Relaxed structures: NiFe

In NiFe, one Fe atom in 16 was replaced by Al, Mn or Pt. All runs used one cell of 32 atoms, in which the atoms and the lattice relaxed.

Al substituting for Fe in NiFe (P4/mmm), 1 in 16, spin-polarized, relaxed in PBEsol:
{"group": "I4/mmm", "cell": {"a": 9.915, "c": 7.049}, "sites": [["Al", "2a", 0, 0, 0], ["Fe", "2b", 0, 0, 0.5], ["Fe", "4c", 0, 0.5, 0], ["Fe", "8h", 0.2496, 0.2496, 0.5], ["Fe", "8i", 0, 0.2541, 0], ["Fe", "8j", 0, 0.2504, 0.5], ["Ni", "16k", 0.1248, 0.3752, 0.25], ["Ni", "16m", 0.1259, 0.1259, 0.2507]]}

Mn substituting for Fe in NiFe (P4/mmm), 1 in 16, spin-polarized, relaxed in PBEsol:
{"group": "I4/mmm", "cell": {"a": 9.874, "c": 7.066}, "sites": [["Fe", "2b", 0, 0, 0.5], ["Fe", "4c", 0, 0.5, 0], ["Fe", "8h", 0.2495, 0.2495, 0], ["Fe", "8i", 0, 0.2509, 0], ["Fe", "8j", 0, 0.2502, 0.5], ["Mn", "2a", 0, 0, 0], ["Ni", "16k", 0.1249, 0.3751, 0.25], ["Ni", "16m", 0.1254, 0.1254, 0.2506]]}

Pt substituting for Fe in NiFe (P4/mmm), 1 in 16, spin-polarized, relaxed in PBEsol:
{"group": "I4/mmm", "cell": {"a": 9.933, "c": 7.094}, "sites": [["Fe", "2b", 0, 0, 0.5], ["Fe", "4c", 0, 0.5, 0], ["Fe", "8h", 0.2489, 0.2489, 0.5], ["Fe", "8i", 0, 0.2546, 0], ["Fe", "8j", 0, 0.2513, 0.5], ["Ni", "16k", 0.1246, 0.3754, 0.25], ["Ni", "16m", 0.1264, 0.1264, 0.2536], ["Pt", "2a", 0, 0, 0]]}
